Relaxed structures: BiTe

The amount of Se in BiTe was varied, by putting it in place of one Te atom (site 3 of 3) in cells of 36 and 12 atoms. In each cell the atoms and the lattice relaxed.

Se substituting for Te (site 3 of 3) in BiTe (P-3m1), 5.56% Se, relaxed in PBE+D3(BJ) (VASP):
{"group": "P31m", "cell": {"a": 7.634, "c": 23.847}, "sites": [["Bi", "1a", 0, 0, 0.2915], ["Bi", "1a", 0, 0, 0.5375], ["Bi", "2b", "1/3", "2/3", 0.2916], ["Bi", "2b", "1/3", "2/3", 0.5366], ["Bi", "3c", 0, 0.3251, 0.7112], ["Bi", "3c", 0, 0.3322, 0.4657], ["Bi", "3c", 0, 0.6671, 0.1235], ["Bi", "3c", 0, 0.6744, 0.8726], ["Se", "1a", 0, 0, 0.7915], ["Te", "1a", 0, 0, 0.0511], ["Te", "2b", "1/3", "2/3", 0.0516], ["Te", "2b", "1/3", "2/3", 0.7914], ["Te", "3c", 0, 0.3334, 0.2081], ["Te", "3c", 0, 0.3396, 0.9448], ["Te", "3c", 0, 0.6601, 0.6383], ["Te", "3c", 0, 0.6668, 0.3645]]}

Se substituting for Te (site 3 of 3) in BiTe (P-3m1), 16.7% Se, relaxed in PBE+D3(BJ) (VASP):
12
Lattice="-2.194 3.8002 0 -2.194 -3.8002 0 0 0 23.6463" pbc="T T T"
Te -2.194 -1.267 1.419
Bi 0 0 3.144
Se -2.194 1.267 4.935
Bi -2.194 -1.267 6.693
Te 0 0 8.438
Bi -2.194 1.267 10.876
Bi -2.194 -1.267 12.576
Te 0 0 15.003
Bi -2.194 1.267 16.751
Te -2.194 -1.267 18.752
Bi 0 0 20.782
Te -2.194 1.267 22.51
